Orthorhombic ZrTiNb2Si4 from first principles

This crystal was derived from TiNbSi2 (Pmm2; itself made from TiSi by substitution) by making a 2 + 2 superlattice of Ti and Zr (001) planes (on the ordered crystal's own axes).

Method
VASP relaxed the cell in PBE, with PBE PAW potentials (Si, Ti_sv, Zr_sv, Nb_sv), a 450 eV cutoff, Gaussian smearing of 0.1 eV. A copy was also relaxed with the machine-learned potential PET-MAD-S 1.6.

Computing times, on virtual CPUs of a shared server
Method | k-points | One run
PBE (VASP) | 9×7×2 | 2.6 min on 4 CPUs
PET-MAD-S 1.6 | n/a | under 1 s on 1 CPU
One run is the wall time to compute the 16-atom cell from scratch, at fixed geometry with those k-points, plus any analysis of its bands, orbitals and charges, which differs between methods.

A machine-learned potential finds that this structure, once disturbed, distorts and gains at least 271 meV per atom. The density of states is a broadened average over interpolated bands, and can be 20% or more from the value at the Fermi level itself.

Structure
The crystal is orthorhombic, Pmmn (No. 59, origin choice 1), with a = 3.660 Å, b = 4.662 Å, c = 15.141 Å. Its sites are Si 2a (0, 0, 0.5020), 2a (0, 0, 0.9971), 2a (0, 0, 0.2431), 2a (0, 0, 0.7575); Zr 2b (1/2, 0, 0.3713); Ti 2b (0, 1/2, 0.1212); Nb 2b (0, 1/2, 0.3723), 2b (1/2, 0, 0.1219).

Properties
Property | Method and value
Formation energy (eV/atom) | PBE gives −0.446, PET-MAD-S 1.6 gives −0.415
Volume per atom (Å³) | PBE gives 16.15, PET-MAD-S 1.6 gives 16.04
Density of states within 0.4 eV of E_F (states/eV per atom) | PBE gives 0.49

It has no band gap in PBE, and the states at the Fermi level are mainly Nb d and Ti d.

Stability
At 0 K, PET-MAD-S 1.6 finds it unstable, with imaginary vibration at the zone centre (down to 135i cm⁻¹).